Computed properties of Al5S6 (C2/m)

Al5S6 was built from Sc5S6 (C2/m) by replacing Sc by Al.

Method
We optimised the atoms and lattice with plane-wave r2SCAN in VASP, keeping the symmetry. For comparison we relaxed it with the machine-learned potential PET-OMat-S.

Computing times, on virtual CPUs of a shared Intel Xeon server
Method | k-points | One run
r2SCAN (VASP) | 6×6×5 | 2.1 min on 2 CPUs
OFR2 (VASP) | 6×6×5 | 2.2 min on 1 CPU
PET-OMat-S | n/a | under 1 s on 1 CPU
One run is the wall time to compute the 11-atom cell from scratch, at fixed geometry with those k-points, plus any analysis of its bands, orbitals and charges, which differs between methods.

The formation energy's elemental references include the S8 molecule. The density of states is a broadened average over interpolated bands, and can be 20% or more from the value at the Fermi level itself.

Structure
{"space_group": "C2/m (No. 12)", "abc_angstrom": [6.169, 10.638, 6.161], "angles": [90, 109.56, 90], "sites": [["S", "4i", 0.7542, 0, 0.233], ["S", "8j", 0.241, 0.1703, 0.2413], ["Al", "2a", 0, 0, 0], ["Al", "4g", 0, 0.329, 0], ["Al", "4h", 0, 0.1662, 0.5]]}

Stability
At 0 K, PET-OMat-S finds no imaginary vibration at the zone centre.

Properties
Formation energy (eV/atom): r2SCAN gives −0.876, PET-OMat-S gives −0.767
Volume per atom (Å³): r2SCAN gives 17.32, PET-OMat-S gives 17.79
Bulk modulus (GPa): PET-OMat-S gives 65
Density of states within 0.4 eV of E_F (states/eV per atom): r2SCAN gives 0.23

It has no band gap in r2SCAN, and the states at the Fermi level are mainly Al s and S p.